Computed properties of YLuLa2O6 (P-3m1)

This crystal was built from YLuSc2O6 (P-3m1; itself made from YAlO3 by substitution) by replacing Sc by Al, then replacing Al by La.

r2SCAN: meta-GGA DFT (VASP), gave the structure
HSE06: hybrid DFT (VASP), at the r2SCAN geometry
PBEsol: plane-wave DFT (VASP), relaxed for itself

Computing times, on virtual CPUs of a shared Intel Xeon server
Method | k-points | One run
r2SCAN (VASP) | 7×7×2 | 5 min on 2 CPUs
PBEsol (VASP) | 7×7×2 | 3.4 min on 1 CPU
SCAN (VASP) | 7×7×2 | 5.1 min on 2 CPUs
PBE0-1/3 (VASP) | 4×4×1 | 5.7 min on 4 CPUs
HSE06 (VASP) | 4×4×1 | 6.7 min on 6 CPUs
HSE06+BSE (VASP) | 7×7×2 | 20 min on 16 CPUs
One run is the wall time to compute the 10-atom cell from scratch, at fixed geometry with those k-points, plus any analysis of its bands, orbitals and charges, which differs between methods. The time of a method with +BSE in its name includes its semilocal bands and screening, but not the run whose gap it borrows.

A machine-learned potential finds that this structure, once disturbed, distorts and gains at least 103 meV per atom. Optical values are for the mean permittivity over polarisations, from direct transitions, broadened by 0.1 eV or more, and lack excitons, local fields and phonons. They have a k-mesh of their own (10×10×4), which can leave them a few per cent off. For HSE06 they come from the transitions of r2SCAN, all moved by the difference between the direct gaps, which can jump by a few tenths of an eV where that gap changes its k-point or its bands. The onset of absorption is not the band gap. In tests on known crystals, it was typically 23% too low in PBEsol and 8% too low in r2SCAN, but 9% too high with the hybrid HSE06.

The crystal is trigonal (P-3m1). Its primitive cell in JSON:
{"lattice_angstrom": [[3.3087, 0.0, -1.9103], [-3.3087, 0.0, -1.9103], [0.0, 13.2475, 0.0]], "species": ["O", "O", "O", "O", "O", "O", "La", "La", "Y", "Lu"], "fractional": [[0.6667, 0.3333, 0.935], [0.3333, 0.6667, 0.4261], [0.3333, 0.6667, 0.065], [0.6667, 0.3333, 0.5739], [0.0, 0.0, 0.7838], [0.0, 0.0, 0.2162], [0.3333, 0.6667, 0.2385], [0.6667, 0.3333, 0.7615], [0.0, 0.0, 0.5], [0.0, 0.0, 0.0]]}

At 0 K, PBEsol finds it unstable, with imaginary vibration at the zone centre (down to 44i cm⁻¹).

Method | Band gap (eV) | Formation energy (eV/atom) | Volume per atom (Å³) | Onset of strong absorption (10 per μm), in eV
r2SCAN | 2.44 | −3.541 | 16.75 | 4.80
HSE06 | 3.49 | n/a | n/a | 5.77
PBEsol | 1.88 | −3.310 | 16.37 | 4.30

In r2SCAN the gap is indirect; the valence edge is mainly O p. PBE0-1/3 typically makes a semiconductor's gap 1.1 eV too wide. The hybrid PBE0-1/3 in the program VASP disagrees on the band gap, giving 4.90 eV. Excitons were added by the Bethe-Salpeter equation (HSE06+BSE, in VASP), on r2SCAN bands moved rigidly to the gap of HSE06. The equation's k-mesh and limited bands can put its refractive index 5% off, or 10% near the absorption edge. HSE06's gap is often 1 to 3 eV too narrow in a wide-gap crystal, and about 1 eV in a thin film, which puts the excitons too low by as much, and an index up to 15% too high. In HSE06+BSE, the mean refractive index at 589 nm is 2.05.